Relaxed structures: Zn5Se2Te3

In Zn5Se2Te3, every Zn atom was replaced by Cd or Hg. Each began in the structure of Zn5Se2Te3, and the atoms and the lattice relaxed within its symmetry.

Zn5Se2Te3 (I-4m2), relaxed in AM05+U (VASP):
{"group": "I-4m2", "cell": {"a": 4.154, "c": 29.21}, "sites": [["Se", "4f", 0, 0.5, 0.1516], ["Te", "2d", 0, 0.5, 0.75], ["Te", "4f", 0, 0.5, 0.5531], ["Zn", "2a", 0, 0, 0], ["Zn", "4e", 0, 0, 0.197], ["Zn", "4e", 0, 0, 0.3938]]}

Zn5Se2Te3 (I-4m2), relaxed in LDA (CP2K):
{"group": "I-4m2", "cell": {"a": 4.149, "c": 29.129}, "sites": [["Se", "4f", 0, 0.5, 0.6516], ["Te", "2c", 0, 0.5, 0.25], ["Te", "4f", 0, 0.5, 0.053], ["Zn", "2b", 0, 0, 0.5], ["Zn", "4e", 0, 0, 0.1061], ["Zn", "4e", 0, 0, 0.3029]]}

Cd5Se2Te3 (I-4m2), relaxed in PBE (Quantum ESPRESSO):
{"group": "I-4m2", "cell": {"a": 4.581, "c": 32.127}, "sites": [["Cd", "2b", 0, 0, 0.5], ["Cd", "4e", 0, 0, 0.1057], ["Cd", "4e", 0, 0, 0.3027], ["Se", "4f", 0, 0.5, 0.6515], ["Te", "2c", 0, 0.5, 0.25], ["Te", "4f", 0, 0.5, 0.0529]]}

Cd5Se2Te3 (I-4m2), relaxed in AM05+U (VASP):
{"group": "I-4m2", "cell": {"a": 4.509, "c": 31.614}, "sites": [["Cd", "2b", 0, 0, 0.5], ["Cd", "4e", 0, 0, 0.1056], ["Cd", "4e", 0, 0, 0.3027], ["Se", "4f", 0, 0.5, 0.6515], ["Te", "2c", 0, 0.5, 0.25], ["Te", "4f", 0, 0.5, 0.0528]]}

Cd5Se2Te3 (I-4m2), relaxed in LDA (CP2K):
{"group": "I-4m2", "cell": {"a": 4.461, "c": 31.219}, "sites": [["Cd", "2a", 0, 0, 0], ["Cd", "4e", 0, 0, 0.1972], ["Cd", "4e", 0, 0, 0.3941], ["Se", "4f", 0, 0.5, 0.1515], ["Te", "2d", 0, 0.5, 0.75], ["Te", "4f", 0, 0.5, 0.553]]}

Hg5Se2Te3 (I-4m2), relaxed in AM05+U (VASP):
{"group": "I-4m2", "cell": {"a": 4.544, "c": 31.71}, "sites": [["Hg", "2a", 0, 0, 0], ["Hg", "4e", 0, 0, 0.1978], ["Hg", "4e", 0, 0, 0.395], ["Se", "4f", 0, 0.5, 0.1514], ["Te", "2d", 0, 0.5, 0.75], ["Te", "4f", 0, 0.5, 0.5526]]}

Hg5Se2Te3 (I-4m2), relaxed in LDA (CP2K):
{"group": "I-4m2", "cell": {"a": 4.493, "c": 31.274}, "sites": [["Hg", "2b", 0, 0, 0.5], ["Hg", "4e", 0, 0, 0.1056], ["Hg", "4e", 0, 0, 0.3026], ["Se", "4f", 0, 0.5, 0.6515], ["Te", "2c", 0, 0.5, 0.25], ["Te", "4f", 0, 0.5, 0.0529]]}
